Monoclinic Mn3FeGe2F12 from first principles

This crystal was derived from Mn2SnF6 (P-31m) by replacing 25% of the Mn by Fe in an ordered pattern, then replacing Sn by Ge.

Method
The geometry is from r2SCAN (our DFT code, 500 eV cutoff) under symmetry constraints. Single-point runs followed with the hybrid PBE0 (our DFT code).

Computing times, on virtual CPUs of a shared AMD EPYC server
Method | k-points | One run
r2SCAN (our DFT code) | 4×3×3 | 2.9 min on 1 CPU
r2SCAN (GPAW) | 4×3×3 | not given
SCAN+rVV10 (VASP) | 4×3×3 | not given
r2SCAN+rVV10 (our DFT code) | 4×3×3 | 45 s on 2 CPUs
PBE0 (our DFT code) | 2×2×2 | 2 min on 1 CPU
One run is the wall time to compute the 18-atom cell from scratch, at fixed geometry with those k-points, plus any analysis of its bands, orbitals and charges, which differs between methods.

The formation energy's elemental references include antiferromagnetic fcc Mn. PBE0 is a global hybrid on PBE. PBE0 typically makes a semiconductor's gap 0.5 eV too wide. Bulk Mn3FeGe2F12 was computed with parallel spins. At its relaxed geometry under PBEsol, the lower of two antiparallel starts ends within 15 meV per magnetic atom, so the true order is left open.

Structure
data_Mn3FeGe2F12
_symmetry_space_group_name_H-M 'C2'
_symmetry_Int_Tables_number 5
_cell_length_a 10.82
_cell_length_b 9.716
_cell_length_c 5.532
_cell_angle_alpha 90
_cell_angle_beta 119.33
_cell_angle_gamma 90
loop_
_atom_site_label
_atom_site_fract_x
_atom_site_fract_y
_atom_site_fract_z
F1 0.3762 0.4969 0.5067
F2 0.3917 0.0056 0.0717
F3 0.3936 0.2939 0.0902
F4 0.1288 0.3578 0.4633
F5 0.3975 0.7008 0.0947
F6 0.369 0.1454 0.5382
Fe1 0 0.6573 0
Mn1 0 0.1665 0.5
Mn2 0 0.8266 0.5
Mn3 0 0.3473 0
Ge1 0.2531 0.0006 0.2765

Properties
Property | Method and value
Band gap (eV) | r2SCAN gives 1.18, PBE0 gives 4.67
Formation energy (eV/atom) | r2SCAN gives −2.483
Spin moment per atom (μB) | r2SCAN gives 1.06, PBE0 gives 1.06
Volume per atom (Å³) | r2SCAN gives 14.08

In r2SCAN the valence edge is mainly Fe d; the conduction edge is mainly Fe d. The hybrid HSE06 in our DFT code has no result, as it relaxes the crystal to another structure. PBEsol+DMFT in the program w2dynamics has no result, as its self-consistent loop didn't settle.

Stability
At 0 K, PBEsol in our DFT code finds it unstable, with imaginary vibration at the zone centre (down to 167i cm⁻¹).